UCuP2 (P4/nmm)

UCuP2 was modelled from UCuAs2 (P4/nmm) by replacing As by P.

The geometry is from PBEsol (our DFT code, 420 eV cutoff) under symmetry constraints. Single-point runs followed with the hybrid HSE06 (our DFT code).

Computing times, on virtual CPUs of a shared AMD EPYC server
Method | k-points | One run
PBEsol (our DFT code) | 9×9×4 | 87 s on 1 CPU
r2SCAN (our DFT code) | 9×9×4 | 60 s on 2 CPUs
OFR2 (VASP) | 9×9×4 | not given
HISS (our DFT code) | 7×7×3 | 92 s on 16 CPUs
HSE06 (our DFT code) | 7×7×3 | 58 s on 16 CPUs
One run is the wall time to compute the 8-atom cell from scratch, at fixed geometry with those k-points, plus any analysis of its bands, orbitals and charges, which differs between methods.

The formation energy's elemental references include orthorhombic P. In compounds of U, Np and Pu the orbital moment opposes the spin and is usually the larger, so a spin moment doesn't compare with a measured moment. Several 5f metals to which DFT gives moments, such as δ-Pu and UAl2, really have no magnetic order. Spin-orbit coupling is strong in a 5f shell, and a method leaves it out unless its name or settings say otherwise. PBEsol: Without a Hubbard U, the 5f levels lie too near the Fermi level, and PBEsol's volumes for magnetic 5f compounds are typically 4 to 5% below the measured ones. HSE06: A partly filled 5f shell can settle in one of several states, which need not be the lowest, nor the same in every cell. HSE06 tends to make a metal's bands too wide and its moments too large, so a GGA is often nearer to measurement. Bulk UCuP2 was computed with parallel spins. At its relaxed geometry under PBEsol, the lower of two antiparallel starts ends within 15 meV per magnetic atom, so the true order is left open.

Property | Method and value
Formation energy (eV/atom) | PBEsol gives −0.633
Spin moment per atom (μB) | PBEsol gives 0.50, HSE06 gives 0.52
Volume per atom (Å³) | PBEsol gives 15.91
Bulk modulus (GPa) | PBEsol gives 136

It has no band gap in PBEsol, and the states at the Fermi level are mainly U f. It has none in HISS or HSE06 either. r2SCAN in our DFT code disagrees on the formation energy, giving −0.809 eV/atom. The machine-learned potential SevenNet-0 disagrees on the bulk modulus, giving 101 GPa.

At 0 K, PBEsol finds no imaginary vibration at the zone centre, though the machine-learned potential SevenNet-0 finds it unstable, with imaginary vibration in a supercell of 32 atoms (down to 55i cm⁻¹).

The crystal is tetragonal (P4/nmm). Its primitive cell in extended XYZ format, in Å:
8
Lattice="-3.6851 0 0 0 -3.6851 0 0 0 9.3707" pbc="T T T"
Cu -1.843 -1.843 4.685
Cu 0 0 4.685
P -1.843 0 6.207
P 0 -1.843 3.164
P 0 0 0
P -1.843 -1.843 0
U -1.843 0 2.131
U 0 -1.843 7.24